Crystal record: Be3Fe20C6 (Fm-3m)

The starting structure is that of Ni20Zn3B6 (Fm-3m), with Ni replaced by Fe, Zn replaced by Be, and B replaced by C.

VASP relaxed the atoms and the lattice in PBE, with PBE PAW potentials (Be, C, Fe_pv), a 520 eV cutoff, Gaussian smearing of 0.1 eV and 5×5×5 k-points along the computed cell's own vectors. The spins are collinear and spin–orbit coupling is left out, so no moment has an orbital part. An atom's moment is the part within a sphere round it, so the atoms' moments needn't add up to the cell's. In a test, such moments on V to Ni lay typically 0.2 to 0.4 μB from measured ordered moments.

Computing times, on virtual CPUs of a shared server
Method | k-points | Work | Runs | Total CPU time
PBE (VASP) | 5×5×5 | 1 cell of 29 atoms, relaxed | 3 | 1.8 h
A total includes any relaxation, mostly from another method's geometry, and further runs for band edges, spin states, other properties or references, whose cells and meshes can differ.

The PBE formation energy is against the pure elements, each relaxed by the same method, and has no fitted corrections. In a test on known compounds, such values lay typically 0.05 eV per atom from measured enthalpies, and over 0.18 in one case of ten.

The crystal is cubic, Fm-3m (No. 225), with a = 10.339 Å. These and the sites are of the conventional cell, and the computed one has 29 atoms.

Element | Site | Position | Spin moment in PBE (μB)
Be | 8c | 1/4, 1/4, 1/4 | −0.09
Be | 4a | 0, 0, 0 | −0.13
C | 24e | 0, 0, 0.2789 | −0.12
Fe | 48h | 0, 0.1679, 0.1679 | 2.03
Fe | 32f | 0.1167, 0.1167, 0.3833 | 1.57

Property | Method and value
Net spin moment of the 29-atom cell | PBE gives 35.31 μB
Formation energy | PBE gives 0.029 eV/atom
Volume | PBE gives 9.53 Å³ per atom

In PBE the state given has parallel spins, and no gap or one of under 0.1 eV. Its spins started with sizes of 3 μB on Fe. The crystal was relaxed from a start with parallel spins. No other order was tried, so the true one is left open. The relaxation kept the symmetry of the atoms and their starting spins. Any distortions of under 0.02 Å were then averaged out.

As the formation energy is positive, the crystal is unstable against its elements in this method.